Relaxed structures: Cd3ZnSe4

A uniaxial stress strained Cd3ZnSe4 along [001]. Positive strain is tensile. Indices refer to the conventional cell of the ordered crystal (P21). On the hexagonal axes of the simpler crystal in which Zn and Cd aren't told apart, [001] is of the type <11-20>. The atoms and the rest of the lattice relaxed, so that the only stress is the imposed one.

Cd3ZnSe4 (P21), relaxed in PBEsol (VASP):
{"group": "P2_1", "cell": {"a": 7.32, "b": 6.886, "c": 8.456, "beta": 90.03}, "sites": [["Cd", "2a", 0.08, 0.0009, 0.8698], ["Cd", "2a", 0.4082, 0.4995, 0.3811], ["Cd", "2a", 0.4157, 0.4991, 0.8682], ["Se", "2a", 0.0724, 0.3846, 0.8617], ["Se", "2a", 0.0739, 0.3572, 0.3889], ["Se", "2a", 0.3944, 0.8819, 0.3773], ["Se", "2a", 0.4207, 0.8807, 0.8735], ["Zn", "2a", 0.0791, 0.9995, 0.38]]}

Cd3ZnSe4 (P21), relaxed in PBE (SIESTA):
{"group": "P2_1", "cell": {"a": 7.435, "b": 6.957, "c": 8.594, "beta": 90.04}, "sites": [["Cd", "2a", 0.0807, 0.0003, 0.8697], ["Cd", "2a", 0.4085, 0.4984, 0.3812], ["Cd", "2a", 0.4152, 0.4978, 0.8687], ["Se", "2a", 0.072, 0.3855, 0.8623], ["Se", "2a", 0.0737, 0.3586, 0.3887], ["Se", "2a", 0.3953, 0.8825, 0.3769], ["Se", "2a", 0.421, 0.881, 0.8733], ["Zn", "2a", 0.0796, 0.9993, 0.3795]]}

Cd3ZnSe4 (P21), +0.5% uniaxial strain along [001], relaxed in r2SCAN (VASP):
{"group": "P2_1", "cell": {"a": 7.359, "b": 6.924, "c": 8.561, "beta": 90.02}, "sites": [["Cd", "2a", 0.08, 0.0002, 0.8703], ["Cd", "2a", 0.408, 0.4989, 0.3811], ["Cd", "2a", 0.4152, 0.4981, 0.8682], ["Se", "2a", 0.0705, 0.3851, 0.8605], ["Se", "2a", 0.0723, 0.3574, 0.3892], ["Se", "2a", 0.3951, 0.8825, 0.3773], ["Se", "2a", 0.4221, 0.8809, 0.8735], ["Zn", "2a", 0.0801, 0.0003, 0.3807]]}

Cd3ZnSe4 (P21), +0.5% uniaxial strain along [001], relaxed in PBEsol (VASP):
{"group": "P2_1", "cell": {"a": 7.303, "b": 6.878, "c": 8.498, "beta": 90.03}, "sites": [["Cd", "2a", 0.0801, 0.0006, 0.8698], ["Cd", "2a", 0.408, 0.4991, 0.381], ["Cd", "2a", 0.4154, 0.4988, 0.8683], ["Se", "2a", 0.071, 0.3848, 0.8617], ["Se", "2a", 0.0726, 0.3574, 0.3889], ["Se", "2a", 0.3957, 0.8822, 0.3772], ["Se", "2a", 0.422, 0.881, 0.8736], ["Zn", "2a", 0.0796, 0.9994, 0.3799]]}

Cd3ZnSe4 (P21), +0.5% uniaxial strain along [001], relaxed in PBE (SIESTA):
{"group": "P2_1", "cell": {"a": 7.417, "b": 6.95, "c": 8.637, "beta": 90.04}, "sites": [["Cd", "2a", 0.0809, 0.0001, 0.8697], ["Cd", "2a", 0.4084, 0.4982, 0.3811], ["Cd", "2a", 0.4148, 0.4975, 0.8687], ["Se", "2a", 0.0706, 0.3857, 0.8623], ["Se", "2a", 0.0726, 0.3589, 0.3887], ["Se", "2a", 0.3965, 0.8828, 0.3768], ["Se", "2a", 0.4223, 0.8812, 0.8734], ["Zn", "2a", 0.0799, 0.9991, 0.3796]]}

Cd3ZnSe4 (P21), +1% uniaxial strain along [001], relaxed in r2SCAN (VASP):
{"group": "P2_1", "cell": {"a": 7.341, "b": 6.916, "c": 8.604, "beta": 90.02}, "sites": [["Cd", "2a", 0.0802, 0.9999, 0.8702], ["Cd", "2a", 0.4077, 0.4985, 0.3809], ["Cd", "2a", 0.4148, 0.4978, 0.8682], ["Se", "2a", 0.069, 0.3852, 0.8606], ["Se", "2a", 0.071, 0.3578, 0.3894], ["Se", "2a", 0.3965, 0.8827, 0.3773], ["Se", "2a", 0.4234, 0.8811, 0.8737], ["Zn", "2a", 0.0808, 0.0004, 0.3806]]}

Cd3ZnSe4 (P21), +1% uniaxial strain along [001], relaxed in PBEsol (VASP):
{"group": "P2_1", "cell": {"a": 7.285, "b": 6.87, "c": 8.54, "beta": 90.03}, "sites": [["Cd", "2a", 0.0804, 0.0004, 0.8699], ["Cd", "2a", 0.4078, 0.4988, 0.3809], ["Cd", "2a", 0.415, 0.4985, 0.8684], ["Se", "2a", 0.0696, 0.385, 0.8617], ["Se", "2a", 0.0713, 0.3577, 0.3889], ["Se", "2a", 0.397, 0.8825, 0.3771], ["Se", "2a", 0.4233, 0.8812, 0.8736], ["Zn", "2a", 0.08, 0.9993, 0.3799]]}

Cd3ZnSe4 (P21), +1% uniaxial strain along [001], relaxed in PBE (SIESTA):
{"group": "P2_1", "cell": {"a": 7.398, "b": 6.942, "c": 8.68, "beta": 90.03}, "sites": [["Cd", "2a", 0.0813, 0, 0.8695], ["Cd", "2a", 0.4083, 0.4977, 0.381], ["Cd", "2a", 0.4142, 0.4973, 0.8687], ["Se", "2a", 0.069, 0.386, 0.8623], ["Se", "2a", 0.0713, 0.3591, 0.3887], ["Se", "2a", 0.3979, 0.883, 0.3768], ["Se", "2a", 0.4237, 0.8814, 0.8736], ["Zn", "2a", 0.0804, 0.9989, 0.3797]]}

Cd3ZnSe4 (P21), +1.5% uniaxial strain along [001], relaxed in r2SCAN (VASP):
{"group": "P2_1", "cell": {"a": 7.324, "b": 6.908, "c": 8.647, "beta": 90.02}, "sites": [["Cd", "2a", 0.0804, 0.9996, 0.8701], ["Cd", "2a", 0.4076, 0.4981, 0.3808], ["Cd", "2a", 0.4145, 0.4975, 0.8682], ["Se", "2a", 0.0676, 0.3854, 0.8606], ["Se", "2a", 0.0698, 0.3581, 0.3896], ["Se", "2a", 0.3977, 0.883, 0.3773], ["Se", "2a", 0.4247, 0.8814, 0.8738], ["Zn", "2a", 0.0812, 0.0004, 0.3804]]}

Cd3ZnSe4 (P21), +1.5% uniaxial strain along [001], relaxed in PBEsol (VASP):
{"group": "P2_1", "cell": {"a": 7.267, "b": 6.862, "c": 8.582, "beta": 90.03}, "sites": [["Cd", "2a", 0.0806, 0.0001, 0.8699], ["Cd", "2a", 0.4076, 0.4984, 0.3808], ["Cd", "2a", 0.4146, 0.4982, 0.8685], ["Se", "2a", 0.0682, 0.3852, 0.8617], ["Se", "2a", 0.07, 0.358, 0.3889], ["Se", "2a", 0.3984, 0.8827, 0.3771], ["Se", "2a", 0.4246, 0.8815, 0.8737], ["Zn", "2a", 0.0805, 0.9992, 0.3799]]}

Cd3ZnSe4 (P21), +1.5% uniaxial strain along [001], relaxed in PBE (SIESTA):
{"group": "P2_1", "cell": {"a": 7.379, "b": 6.934, "c": 8.723, "beta": 90.02}, "sites": [["Cd", "2a", 0.0817, 0.9995, 0.8699], ["Cd", "2a", 0.408, 0.4974, 0.381], ["Cd", "2a", 0.4139, 0.4972, 0.8686], ["Se", "2a", 0.0677, 0.386, 0.8622], ["Se", "2a", 0.0698, 0.3594, 0.3885], ["Se", "2a", 0.3991, 0.8832, 0.3768], ["Se", "2a", 0.4252, 0.8818, 0.8737], ["Zn", "2a", 0.0807, 0.9989, 0.3796]]}

Cd3ZnSe4 (P21), +1.5% uniaxial strain along [001], other dimensions held, relaxed in r2SCAN (VASP):
{"group": "P2_1", "cell": {"a": 7.376, "b": 6.932, "c": 8.647, "beta": 90.03}, "sites": [["Cd", "2a", 0.0803, 0.9997, 0.8702], ["Cd", "2a", 0.4082, 0.4982, 0.3809], ["Cd", "2a", 0.4152, 0.4976, 0.8683], ["Se", "2a", 0.0695, 0.3855, 0.8607], ["Se", "2a", 0.0714, 0.3581, 0.3893], ["Se", "2a", 0.3963, 0.8829, 0.3773], ["Se", "2a", 0.4232, 0.8814, 0.8737], ["Zn", "2a", 0.0805, 0, 0.3805]]}

Cd3ZnSe4 (P21), +1.5% uniaxial strain along [001], other dimensions held, relaxed in PBEsol (VASP):
{"group": "P2_1", "cell": {"a": 7.32, "b": 6.886, "c": 8.582, "beta": 90.03}, "sites": [["Cd", "2a", 0.0803, 0.0002, 0.8699], ["Cd", "2a", 0.4084, 0.4985, 0.3808], ["Cd", "2a", 0.4155, 0.4983, 0.8685], ["Se", "2a", 0.0701, 0.3853, 0.8617], ["Se", "2a", 0.0717, 0.3581, 0.3888], ["Se", "2a", 0.3969, 0.8827, 0.3771], ["Se", "2a", 0.4229, 0.8814, 0.8736], ["Zn", "2a", 0.0797, 0.999, 0.3799]]}

Cd3ZnSe4 (P21), +1.5% uniaxial strain along [001], other dimensions held, relaxed in PBE (SIESTA):
{"group": "P2_1", "cell": {"a": 7.436, "b": 6.957, "c": 8.723, "beta": 90.04}, "sites": [["Cd", "2a", 0.0816, 0.9997, 0.8703], ["Cd", "2a", 0.4079, 0.4975, 0.3805], ["Cd", "2a", 0.4148, 0.4971, 0.8683], ["Se", "2a", 0.0695, 0.3862, 0.862], ["Se", "2a", 0.0711, 0.3593, 0.3883], ["Se", "2a", 0.3979, 0.8834, 0.3773], ["Se", "2a", 0.4238, 0.8817, 0.8738], ["Zn", "2a", 0.0802, 0.9985, 0.3799]]}
